Sb2Ga3P5 (R3m)

This crystal was built from In2Ga3P5 (R3m; itself made from GaP by substitution) by replacing In by Sb.

How was it computed?
The geometry is from PBEsol (VASP, 450 eV cutoff) under symmetry constraints. Values from the machine-learned potential MACE-MPA-0 follow a separate relaxation.

Computing times, on virtual CPUs of a shared server
Method | k-points | One run
PBEsol (VASP) | 9×9×9 | 5.5 min on 2 CPUs
MACE-MPA-0 | n/a | under 1 s on 1 CPU
One run is the wall time to compute the 10-atom cell from scratch, at fixed geometry with those k-points, plus any analysis of its bands, orbitals and charges, which differs between methods.

A machine-learned potential finds that this structure, once disturbed, distorts and gains at least 80 meV per atom. The density of states is a broadened average over interpolated bands, and can be 20% or more from the value at the Fermi level itself. The formation energy's elemental references include orthorhombic P.

What does the calculation predict?
Method | Formation energy (eV/atom) | Volume per atom (Å³) | Density of states at E_F (states/eV per atom)
PBEsol | −0.058 | 23.08 | 0.28
MACE-MPA-0 | −0.153 | 25.33 | n/a

It has no band gap in PBEsol.

What is known of its stability?
At 0 K, MACE-MPA-0 finds a vibration that is very soft or unstable.

Where are the atoms?
The crystal is trigonal (R3m). Its primitive cell in POSCAR format:
Sb2Ga3P5
1.0
1.9134 3.314 0
-1.9134 3.314 0
0 -2.2094 18.1994
P Ga Sb
5 3 2
Direct
0.9559 0.9559 0.8678
0.5646 0.5646 0.6939
0.15 0.15 0.4501
0.7379 0.7379 0.2136
0.3469 0.3469 0.0407
0.9995 0.9995 0.9984
0.6086 0.6086 0.8257
0.3904 0.3904 0.1712
0.2055 0.2055 0.6165
0.7907 0.7907 0.3721